Monoclinic Ta2TiVC4 from first principles

The starting structure is that of TaC (Fm-3m), with 1/4 of the Ta replaced by Ti and 1/4 of the Ta replaced by V in one ordered arrangement.

We optimised the atoms and lattice with plane-wave PBEsol in Quantum ESPRESSO, keeping the symmetry. For comparison we relaxed it with the machine-learned potential MACE-MPA-0.

Computing times, on virtual CPUs of a shared server
Method | k-points | One run
PBEsol (Quantum ESPRESSO) | 8×13×8 | 4.7 min on 8 CPUs
r2SCAN (VASP) | 8×13×8 | not given
MACE-MPA-0 | n/a | under 1 s on 1 CPU
One run is the wall time to compute the 8-atom cell from scratch, at fixed geometry with those k-points, plus any analysis of its bands, orbitals and charges, which differs between methods.

The density of states is a broadened average over interpolated bands, and can be 20% or more from the value at the Fermi level itself. The formation energy's elemental references include diamond-cubic C.

The crystal is monoclinic (P2/m). Its primitive cell in fractional coordinates:
a, b, c = 5.279, 3.072, 5.32 Å; α, β, γ = 90°, 109.59°, 90°
C 0.2603 0 0.7562
C 0.2579 0.5 0.2501
C 0.7421 0.5 0.7499
C 0.7397 0 0.2438
Ti 0.5 0 0.5
V 0.5 0.5 0
Ta 0 0 0
Ta 0 0.5 0.5

At 0 K, MACE-MPA-0 finds no imaginary vibration in a supercell of 64 atoms.

Property | PBEsol | MACE-MPA-0
Formation energy (eV/atom) | −0.712 | −0.692
Volume per atom (Å³) | 10.16 | 10.39
Bulk modulus (GPa) | n/a | 320
Density of states at E_F (states/eV per atom) | 0.39 | n/a

It has no band gap in PBEsol, and the states at the Fermi level are mainly V d and Ta d.